Relaxed structures: SnGe2SiO8

In SnGe2SiO8, every O atom was replaced by S or Te. Each began in the structure of SnGe2SiO8, and the atoms and the lattice relaxed within its symmetry.

SnGe2SiO8 (P-4), relaxed in r2SCAN (our DFT code):
{"group": "P-4", "cell": {"a": 5.046, "c": 7.923}, "sites": [["Ge", "2g", 0, 0.5, 0.2729], ["O", "4h", 0.1318, 0.2404, 0.3916], ["O", "4h", 0.2366, 0.655, 0.1473], ["Si", "1b", 0, 0, 0.5], ["Sn", "1c", 0.5, 0.5, 0]]}

SnGe2SiO8 (P-4), relaxed in r2SCAN+D3(BJ)-ATM (our DFT code):
{"group": "P-4", "cell": {"a": 4.984, "c": 7.928}, "sites": [["Ge", "2g", 0, 0.5, 0.2728], ["O", "4h", 0.1385, 0.2404, 0.3916], ["O", "4h", 0.2363, 0.6617, 0.1473], ["Si", "1b", 0, 0, 0.5], ["Sn", "1c", 0.5, 0.5, 0]]}

SnGe2SiO8 (P-4), relaxed in optB88-vdW (CP2K):
{"group": "P-4", "cell": {"a": 4.973, "c": 8.013}, "sites": [["Ge", "2g", 0, 0.5, 0.2728], ["O", "4h", 0.1438, 0.2397, 0.3923], ["O", "4h", 0.2357, 0.6707, 0.1474], ["Si", "1b", 0, 0, 0.5], ["Sn", "1c", 0.5, 0.5, 0]]}

SnGe2SiS8 (P-4), relaxed in r2SCAN (our DFT code):
{"group": "P-4", "cell": {"a": 5.68, "c": 9.245}, "sites": [["Ge", "2g", 0, 0.5, 0.2651], ["S", "4h", 0.2226, 0.2433, 0.388], ["S", "4h", 0.232, 0.7383, 0.1392], ["Si", "1b", 0, 0, 0.5], ["Sn", "1c", 0.5, 0.5, 0]]}

SnGe2SiS8 (P-4), relaxed in r2SCAN+D3(BJ)-ATM (our DFT code):
{"group": "P-4", "cell": {"a": 5.571, "c": 9.305}, "sites": [["Ge", "2g", 0, 0.5, 0.2648], ["S", "4h", 0.2297, 0.2433, 0.3878], ["S", "4h", 0.2316, 0.7458, 0.139], ["Si", "1b", 0, 0, 0.5], ["Sn", "1c", 0.5, 0.5, 0]]}

SnGe2SiS8 (P-4), relaxed in optB88-vdW (CP2K):
{"group": "P-4", "cell": {"a": 5.519, "c": 9.578}, "sites": [["Ge", "2g", 0, 0.5, 0.2652], ["S", "4h", 0.2313, 0.7555, 0.1393], ["S", "4h", 0.2377, 0.2407, 0.3885], ["Si", "1b", 0, 0, 0.5], ["Sn", "1c", 0.5, 0.5, 0]]}

SnGe2SiTe8 (P-4), relaxed in r2SCAN (our DFT code):
{"group": "P-4", "cell": {"a": 6.49, "c": 10.516}, "sites": [["Ge", "2g", 0, 0.5, 0.2613], ["Si", "1b", 0, 0, 0.5], ["Sn", "1c", 0.5, 0.5, 0], ["Te", "4h", 0.2334, 0.7513, 0.1353], ["Te", "4h", 0.238, 0.245, 0.3854]]}

SnGe2SiTe8 (P-4), relaxed in PBEsol (our DFT code) (doubtful: it relaxed to a cell whose proportions differ from the given one's by over 8%):
{"group": "P-4", "cell": {"a": 6.089, "c": 10.82}, "sites": [["Ge", "2g", 0, 0.5, 0.2606], ["Si", "1b", 0, 0, 0.5], ["Sn", "1c", 0.5, 0.5, 0], ["Te", "4h", 0.2207, 0.2285, 0.8677], ["Te", "4h", 0.2438, 0.7346, 0.6147]]}

SnGe2SiTe8 (P-4), relaxed in r2SCAN+D3(BJ)-ATM (our DFT code):
{"group": "P-4", "cell": {"a": 6.324, "c": 10.628}, "sites": [["Ge", "2g", 0, 0.5, 0.2609], ["Si", "1b", 0, 0, 0.5], ["Sn", "1c", 0.5, 0.5, 0], ["Te", "4h", 0.2328, 0.7614, 0.1349], ["Te", "4h", 0.2452, 0.7522, 0.6147]]}

SnGe2SiTe8 (P-4), relaxed in optB88-vdW (CP2K) (doubtful: it relaxed to a cell whose proportions differ from the given one's by over 8%):
{"group": "P-4", "cell": {"a": 6.248, "c": 11.052}, "sites": [["Ge", "2g", 0, 0.5, 0.2609], ["Si", "1b", 0, 0, 0.5], ["Sn", "1c", 0.5, 0.5, 0], ["Te", "4h", 0.2253, 0.2315, 0.8661], ["Te", "4h", 0.2419, 0.7396, 0.6147]]}
